Relaxed structures: LaInO3

In LaInO3, one La atom in 8 was replaced by Ca, Y or Lu. All runs used one cell of 40 atoms, in which the atoms and the lattice relaxed.

LaInO3 (Pnma), relaxed in HISS:
{"group": "Pnma", "cell": {"a": 5.916, "b": 8.19, "c": 5.699}, "sites": [["In", "4a", 0, 0, 0], ["La", "4c", 0.0542, 0.25, 0.4846], ["O", "4c", 0.044, 0.75, 0.1114], ["O", "8d", 0.1989, 0.5589, 0.697]]}

Ca substituting for La in LaInO3 (Pnma), 1 in 8, spin-polarized, relaxed in r2SCAN:
40
Lattice="-5.9218 0 -5.7212 5.9293 0 -5.7291 0.0037 -8.2296 -5.7251" pbc="T T T"
In 0.012 -8.215 -17.142
O -1.145 -7.732 -15.416
Ca 0.293 -6.172 -14.38
In -2.928 -8.215 -14.315
In 2.936 -8.208 -14.309
O -0.283 -6.172 -12.12
In 0.014 -8.205 -11.479
In 0.014 -4.14 -11.479
La -2.641 -6.172 -11.365
La 3.295 -6.172 -11.373
O 0.243 -2.066 -10.818
O -4.081 -7.819 -10.38
O -4.081 -4.526 -10.38
O 1.792 -7.741 -10.325
O 1.792 -4.603 -10.325
O -1.177 -7.751 -9.715
O -1.177 -4.593 -9.715
O 4.776 -4.613 -9.695
O -2.707 -2.057 -9.207
O 3.218 -2.058 -9.211
La 0.32 -6.172 -8.669
In -2.993 -4.137 -8.58
In 2.994 -4.129 -8.594
La -0.312 -2.081 -8.502
O -3.284 -6.172 -7.948
O 2.688 -6.172 -7.95
O 1.178 -3.672 -7.467
O -4.706 -3.543 -7.421
O 1.219 -0.571 -7.425
O 4.156 -3.608 -6.864
O -1.77 -0.507 -6.86
O 4.147 -0.455 -6.85
O -1.779 -3.66 -6.846
O -0.253 -6.172 -6.368
La 2.647 -2.072 -5.807
La -3.279 -2.043 -5.803
In 0.004 -4.13 -5.692
O 0.24 -2.049 -5.093
La -0.316 -2.034 -2.776
O 1.174 -0.443 -1.742

Ca substituting for La in LaInO3 (Pnma), 1 in 8, spin-polarized, relaxed in PBEsol:
40
Lattice="-5.9177 0 -5.6886 5.9231 0 -5.6943 0.0027 -8.1993 -5.6914" pbc="T T T"
In 0.007 -8.183 -17.042
O -1.143 -7.68 -15.322
Ca 0.285 -6.15 -14.296
In -2.926 -8.187 -14.234
In 2.926 -8.175 -14.222
O -0.306 -6.15 -12.066
In 0.015 -8.177 -11.408
In 0.015 -4.122 -11.408
La -2.617 -6.15 -11.283
La 3.308 -6.15 -11.296
O 0.265 -2.057 -10.725
O -4.062 -7.783 -10.343
O 1.794 -7.688 -10.27
O 1.794 -4.611 -10.27
O -4.062 -4.516 -10.343
O -1.172 -7.703 -9.646
O -1.172 -4.596 -9.646
O 4.775 -4.619 -9.633
O -2.685 -2.05 -9.18
O 3.235 -2.05 -9.183
La 0.344 -6.15 -8.631
In -2.997 -4.124 -8.528
In 2.992 -4.112 -8.546
La -0.336 -2.082 -8.437
O -3.325 -6.15 -7.874
O 2.676 -6.15 -7.875
O 1.168 -3.647 -7.434
O -4.708 -3.499 -7.382
O 1.212 -0.601 -7.384
O -1.786 -3.62 -6.799
O 4.153 -3.574 -6.82
O -1.767 -0.525 -6.817
O 4.135 -0.479 -6.802
O -0.28 -6.15 -6.363
La 2.625 -2.072 -5.785
La -3.296 -2.027 -5.782
In 0.001 -4.116 -5.659
O 0.262 -2.043 -5.033
La -0.338 -2.017 -2.745
O 1.165 -0.452 -1.742

Ca substituting for La in LaInO3 (Pnma), 1 in 8, spin-polarized, relaxed in r2SCAN+rVV10:
40
Lattice="-5.9051 0 -5.7056 5.9105 0 -5.7114 0.0027 -8.1985 -5.7085" pbc="T T T"
In 0.009 -8.184 -17.092
O -1.142 -7.706 -15.368
In -2.921 -8.185 -14.273
In 2.926 -8.176 -14.268
Ca 0.298 -6.149 -14.342
O -0.278 -6.149 -12.087
In 0.012 -8.172 -11.447
In 0.012 -4.126 -11.447
La -2.635 -6.149 -11.336
La 3.285 -6.149 -11.339
O 0.234 -2.059 -10.791
O -4.072 -7.79 -10.349
O 1.785 -7.717 -10.296
O 1.785 -4.581 -10.296
O -4.072 -4.508 -10.349
O -1.175 -7.726 -9.686
O -1.175 -4.572 -9.686
O 4.763 -4.592 -9.663
O -2.707 -2.049 -9.176
O 3.201 -2.05 -9.178
La 0.318 -6.149 -8.644
In -2.985 -4.122 -8.556
In 2.984 -4.113 -8.568
La -0.312 -2.072 -8.478
O -3.272 -6.149 -7.926
O 2.682 -6.149 -7.931
O 1.173 -3.661 -7.445
O -4.694 -3.534 -7.402
O 1.214 -0.566 -7.405
O -1.775 -3.651 -6.825
O 4.14 -3.598 -6.84
O -1.768 -0.501 -6.837
O 4.133 -0.448 -6.828
O -0.247 -6.149 -6.347
La 2.638 -2.062 -5.788
La -3.27 -2.037 -5.786
In 0.004 -4.114 -5.675
O 0.231 -2.041 -5.083
La -0.315 -2.027 -2.77
O 1.17 -0.438 -1.737

Ca substituting for La in LaInO3 (Pnma), 1 in 8, spin-polarized, relaxed in HISS:
40
Lattice="-5.8909 0 -5.6856 5.8962 0 -5.6913 0.0027 -8.1754 -5.6884" pbc="T T T"
In 0.012 -8.159 -17.033
O -1.149 -7.687 -15.327
Ca 0.285 -6.132 -14.273
In -2.916 -8.161 -14.224
In 2.913 -8.155 -14.218
O -0.274 -6.132 -12.019
In 0.012 -8.154 -11.404
In 0.012 -4.109 -11.404
La -2.621 -6.132 -11.287
La 3.275 -6.132 -11.309
O 0.237 -2.048 -10.754
O -4.058 -7.78 -10.319
O 1.78 -7.695 -10.254
O 1.78 -4.568 -10.254
O -4.058 -4.483 -10.319
O -1.173 -7.71 -9.652
O -1.173 -4.553 -9.652
O 4.742 -4.576 -9.642
O -2.697 -2.038 -9.14
O 3.197 -2.05 -9.142
La 0.322 -6.132 -8.619
In -2.983 -4.108 -8.527
In 2.974 -4.102 -8.538
La -0.322 -2.068 -8.446
O -3.266 -6.132 -7.912
O 2.684 -6.132 -7.907
O 1.171 -3.66 -7.417
O -4.68 -3.521 -7.369
O 1.213 -0.567 -7.371
O -1.766 -3.64 -6.807
O 4.135 -3.592 -6.826
O -1.758 -0.496 -6.823
O 4.128 -0.448 -6.81
O -0.251 -6.132 -6.319
La 2.628 -2.059 -5.768
La -3.266 -2.029 -5.765
In 0.006 -4.104 -5.656
O 0.235 -2.04 -5.066
La -0.325 -2.02 -2.757
O 1.169 -0.428 -1.728

Y substituting for La in LaInO3 (Pnma), 1 in 8, relaxed in r2SCAN:
40
Lattice="-5.9384 0 -5.7069 5.9334 0 -5.7017 -0.0025 -8.2358 -5.7043" pbc="T T T"
In -0.011 -8.228 -17.088
O -1.111 -7.688 -15.3
Y 0.364 -6.177 -14.421
In -2.943 -8.221 -14.258
O -0.264 -6.177 -12.233
In -0.002 -8.205 -11.448
In -0.002 -4.149 -11.448
La -2.653 -6.177 -11.326
La 3.282 -6.177 -11.332
O 0.25 -2.063 -10.768
O 1.794 -7.746 -10.297
O 1.794 -4.608 -10.297
O -4.202 -7.676 -10.239
O -4.202 -4.678 -10.239
O -1.193 -7.711 -9.707
O -1.193 -4.642 -9.707
O 4.828 -4.666 -9.593
O -2.698 -2.057 -9.2
O 3.238 -2.061 -9.197
In -2.98 -8.224 -8.56
La 0.327 -6.177 -8.63
In -2.98 -4.13 -8.56
In 2.996 -4.133 -8.551
La -0.308 -2.075 -8.468
O -3.347 -6.177 -7.911
O 2.672 -6.177 -7.904
O 1.177 -3.652 -7.432
O -4.74 -3.575 -7.431
O 1.196 -0.543 -7.429
O -1.804 -3.669 -6.806
O 4.128 -3.613 -6.799
O -1.808 -0.505 -6.801
O 4.132 -0.449 -6.804
O -0.289 -6.177 -6.354
La -3.299 -2.075 -5.804
La 2.637 -2.042 -5.801
In -0.006 -4.125 -5.68
O 0.253 -2.055 -5.063
La -0.305 -2.043 -2.764
O 1.179 -0.466 -1.727

Y substituting for La in LaInO3 (Pnma), 1 in 8, relaxed in PBEsol:
40
Lattice="-5.9307 0 -5.6762 5.9228 0 -5.668 -0.0039 -8.2035 -5.6721" pbc="T T T"
In -0.015 -8.198 -16.993
O -1.109 -7.645 -15.21
Y 0.367 -6.153 -14.35
In -2.941 -8.189 -14.178
O -0.286 -6.153 -12.185
In -0.004 -8.172 -11.383
In -0.004 -4.133 -11.383
La 3.292 -6.153 -11.26
La -2.633 -6.153 -11.25
O 0.266 -2.057 -10.682
O 1.794 -7.696 -10.244
O -4.197 -7.625 -10.187
O -4.197 -4.68 -10.187
O 1.794 -4.61 -10.244
O -1.19 -7.662 -9.646
O -1.19 -4.643 -9.646
O 4.822 -4.66 -9.534
O 3.248 -2.052 -9.169
O -2.678 -2.05 -9.173
La 0.344 -6.153 -8.593
In -2.979 -8.191 -8.513
In -2.979 -4.114 -8.513
In 2.99 -4.116 -8.502
La -0.329 -2.069 -8.41
O -3.365 -6.153 -7.842
O 2.654 -6.153 -7.832
O 1.168 -3.623 -7.398
O -4.736 -3.535 -7.392
O 1.191 -0.567 -7.388
O -1.807 -3.636 -6.763
O 4.118 -3.579 -6.754
O -1.808 -0.523 -6.758
O 4.12 -0.466 -6.758
O -0.309 -6.153 -6.344
La -3.313 -2.069 -5.781
La 2.614 -2.033 -5.777
In -0.007 -4.108 -5.649
O 0.27 -2.045 -5.01
La -0.325 -2.033 -2.738
O 1.172 -0.479 -1.726

Y substituting for La in LaInO3 (Pnma), 1 in 8, relaxed in r2SCAN+rVV10:
40
Lattice="-5.9247 0 -5.6906 5.9189 0 -5.6846 -0.0029 -8.2007 -5.6876" pbc="T T T"
In -0.012 -8.194 -17.038
O -1.107 -7.658 -15.252
Y 0.366 -6.15 -14.376
In -2.937 -8.186 -14.217
O -0.262 -6.15 -12.196
In -0.003 -8.169 -11.414
In -0.003 -4.132 -11.414
La -2.646 -6.15 -11.296
La 3.276 -6.15 -11.297
O 0.243 -2.055 -10.74
O 1.789 -7.717 -10.269
O 1.789 -4.584 -10.269
O -4.19 -7.648 -10.214
O -4.19 -4.653 -10.214
O -1.19 -7.683 -9.675
O -1.19 -4.618 -9.675
O 4.817 -4.643 -9.561
O 3.225 -2.052 -9.167
O -2.697 -2.048 -9.17
La 0.327 -6.15 -8.604
In -2.972 -8.189 -8.536
In -2.972 -4.112 -8.536
In 2.988 -4.115 -8.526
La -0.31 -2.066 -8.444
O -3.335 -6.15 -7.889
O 2.668 -6.15 -7.884
O -4.732 -3.567 -7.415
O 1.173 -3.64 -7.412
O 1.19 -0.534 -7.412
O -1.801 -3.656 -6.784
O 4.116 -3.602 -6.775
O -1.806 -0.499 -6.778
O 4.121 -0.444 -6.781
O -0.283 -6.15 -6.332
La -3.294 -2.065 -5.786
La 2.627 -2.035 -5.783
In -0.006 -4.107 -5.663
O 0.246 -2.045 -5.053
La -0.307 -2.035 -2.756
O 1.176 -0.461 -1.724

Y substituting for La in LaInO3 (Pnma), 1 in 8, relaxed in HISS:
40
Lattice="-5.9014 0 -5.6721 5.897 0 -5.6674 -0.0022 -8.1785 -5.6697" pbc="T T T"
In -0.009 -8.17 -16.985
O -1.11 -7.639 -15.216
Y 0.362 -6.134 -14.332
In -2.924 -8.164 -14.171
O -0.256 -6.134 -12.145
In -0.001 -8.15 -11.378
In -0.001 -4.118 -11.378
La -2.631 -6.134 -11.258
La 3.266 -6.134 -11.263
O 0.246 -2.046 -10.71
O 1.779 -7.698 -10.229
O -4.176 -7.632 -10.175
O -4.176 -4.636 -10.175
O 1.779 -4.57 -10.229
O -1.19 -7.664 -9.653
O -1.19 -4.604 -9.653
O 4.792 -4.629 -9.544
O -2.684 -2.043 -9.136
O 3.215 -2.047 -9.133
La 0.33 -6.134 -8.577
In -2.964 -8.167 -8.508
In -2.964 -4.101 -8.508
In 2.977 -4.104 -8.499
La -0.31 -2.061 -8.417
O -3.325 -6.134 -7.871
O 2.662 -6.134 -7.866
O -4.707 -3.553 -7.379
O 1.174 -3.633 -7.381
O 1.192 -0.536 -7.377
O -1.788 -3.65 -6.771
O 4.109 -3.592 -6.765
O -1.79 -0.497 -6.768
O 4.111 -0.439 -6.769
O -0.282 -6.134 -6.307
La -3.282 -2.061 -5.768
La 2.617 -2.028 -5.766
In -0.004 -4.098 -5.645
O 0.248 -2.043 -5.04
La -0.308 -2.028 -2.747
O 1.176 -0.456 -1.711

Lu substituting for La in LaInO3 (Pnma), 1 in 8, relaxed in r2SCAN:
40
Lattice="-5.9317 0 -5.701 5.922 0 -5.6909 -0.0049 -8.2362 -5.6959" pbc="T T T"
In -0.019 -8.225 -17.055
O -1.089 -7.67 -15.252
Lu 0.354 -6.177 -14.426
In -2.933 -8.215 -14.237
In 2.934 -8.221 -14.24
O -0.258 -6.177 -12.276
In -0.003 -8.197 -11.446
In -0.004 -4.157 -11.446
La -2.654 -6.177 -11.31
La 3.266 -6.177 -11.326
O 0.241 -2.062 -10.751
O 1.788 -7.745 -10.282
O 1.788 -4.609 -10.282
O -4.217 -7.656 -10.21
O -4.217 -4.698 -10.21
O -1.2 -7.702 -9.704
O -1.2 -4.652 -9.704
O 4.843 -4.684 -9.551
O -2.695 -2.055 -9.185
O 3.232 -2.063 -9.18
La 0.328 -6.177 -8.613
In -2.988 -4.133 -8.549
In 2.999 -4.139 -8.536
La -0.306 -2.087 -8.455
O -3.387 -6.177 -7.903
O 2.662 -6.177 -7.889
O 1.173 -3.668 -7.419
O -4.721 -3.539 -7.409
O 1.206 -0.58 -7.404
O -1.807 -3.683 -6.793
O 4.119 -3.611 -6.783
O -1.808 -0.507 -6.788
O 4.12 -0.435 -6.788
O -0.301 -6.177 -6.346
La -3.298 -2.076 -5.798
La 2.629 -2.042 -5.793
In -0.01 -4.129 -5.663
O 0.246 -2.056 -5.055
La -0.301 -2.031 -2.759
O 1.177 -0.45 -1.723

Lu substituting for La in LaInO3 (Pnma), 1 in 8, relaxed in PBEsol:
40
Lattice="-5.925 0 -5.6718 5.9115 0 -5.6578 -0.0067 -8.2046 -5.6648" pbc="T T T"
In -0.024 -8.196 -16.965
O -1.09 -7.632 -15.167
Lu 0.355 -6.153 -14.355
In -2.933 -8.185 -14.16
In 2.924 -8.189 -14.161
O -0.284 -6.153 -12.224
In -0.006 -8.165 -11.383
In -0.006 -4.142 -11.383
La 3.276 -6.153 -11.256
La -2.636 -6.153 -11.236
O 0.257 -2.056 -10.668
O 1.788 -7.696 -10.231
O -4.211 -7.608 -10.161
O -4.211 -4.699 -10.161
O 1.788 -4.611 -10.231
O -1.197 -7.656 -9.645
O -1.197 -4.651 -9.645
O 4.835 -4.675 -9.496
O 3.241 -2.054 -9.152
O -2.677 -2.049 -9.159
La 0.343 -6.153 -8.579
In -2.987 -4.118 -8.503
In 2.991 -4.122 -8.488
La -0.328 -2.081 -8.399
O -3.404 -6.153 -7.835
O 2.646 -6.153 -7.819
O 1.162 -3.639 -7.388
O -4.718 -3.502 -7.373
O 1.2 -0.601 -7.366
O -1.811 -3.65 -6.751
O 4.109 -3.579 -6.739
O -1.809 -0.524 -6.746
O 4.107 -0.452 -6.744
O -0.32 -6.153 -6.338
La -3.311 -2.069 -5.775
La 2.607 -2.033 -5.768
In -0.01 -4.111 -5.635
O 0.263 -2.046 -5.004
La -0.321 -2.022 -2.735
O 1.169 -0.463 -1.724

Lu substituting for La in LaInO3 (Pnma), 1 in 8, relaxed in r2SCAN+rVV10:
40
Lattice="-5.9184 0 -5.6851 5.9071 0 -5.6732 -0.0057 -8.2005 -5.6791" pbc="T T T"
In -0.022 -8.19 -17.005
O -1.087 -7.64 -15.203
Lu 0.356 -6.15 -14.381
In -2.928 -8.181 -14.196
O -0.258 -6.15 -12.24
In -0.005 -8.16 -11.412
In -0.005 -4.14 -11.412
La -2.649 -6.15 -11.281
La 3.261 -6.15 -11.29
O 0.233 -2.055 -10.724
O 1.783 -7.716 -10.254
O 1.783 -4.585 -10.254
O -4.206 -7.627 -10.183
O -4.206 -4.673 -10.183
O -1.197 -7.673 -9.672
O -1.197 -4.628 -9.672
O 4.832 -4.661 -9.518
O -2.694 -2.047 -9.156
O 3.219 -2.053 -9.15
La 0.327 -6.15 -8.587
In -2.98 -8.185 -8.524
In -2.98 -4.116 -8.524
In 2.99 -4.12 -8.511
La -0.308 -2.078 -8.431
O -3.378 -6.15 -7.88
O 2.658 -6.15 -7.87
O 1.169 -3.655 -7.398
O -4.713 -3.53 -7.393
O 1.2 -0.571 -7.387
O -1.804 -3.67 -6.77
O 4.106 -3.6 -6.759
O -1.807 -0.5 -6.765
O 4.108 -0.43 -6.764
O -0.295 -6.15 -6.324
La -3.293 -2.066 -5.78
La 2.619 -2.034 -5.774
In -0.011 -4.111 -5.646
O 0.238 -2.046 -5.044
La -0.302 -2.023 -2.751
O 1.174 -0.445 -1.719

Lu substituting for La in LaInO3 (Pnma), 1 in 8, relaxed in HISS:
40
Lattice="-5.8958 0 -5.6675 5.8876 0 -5.659 -0.0041 -8.1796 -5.6632" pbc="T T T"
In -0.016 -8.168 -16.959
O -1.093 -7.626 -15.178
Lu 0.354 -6.135 -14.336
In -2.917 -8.16 -14.155
In 2.918 -8.166 -14.158
O -0.251 -6.135 -12.179
In -0.003 -8.145 -11.376
In -0.003 -4.124 -11.376
La 3.252 -6.135 -11.26
La -2.632 -6.135 -11.245
O 0.238 -2.045 -10.696
O 1.775 -7.698 -10.217
O -4.187 -7.618 -10.152
O -4.187 -4.651 -10.152
O 1.775 -4.571 -10.217
O -1.195 -7.657 -9.651
O -1.195 -4.613 -9.651
O 4.803 -4.644 -9.511
O -2.681 -2.041 -9.124
O 3.21 -2.048 -9.12
La 0.33 -6.135 -8.564
In -2.97 -4.103 -8.499
In 2.979 -4.109 -8.487
La -0.308 -2.071 -8.406
O -3.355 -6.135 -7.866
O 2.655 -6.135 -7.854
O 1.17 -3.645 -7.371
O -4.692 -3.525 -7.361
O 1.2 -0.565 -7.357
O -1.791 -3.662 -6.76
O 4.101 -3.591 -6.753
O -1.791 -0.499 -6.757
O 4.101 -0.428 -6.756
O -0.291 -6.135 -6.301
La -3.28 -2.062 -5.764
La 2.611 -2.028 -5.759
In -0.008 -4.102 -5.633
O 0.242 -2.045 -5.033
La -0.304 -2.019 -2.743
O 1.174 -0.444 -1.707
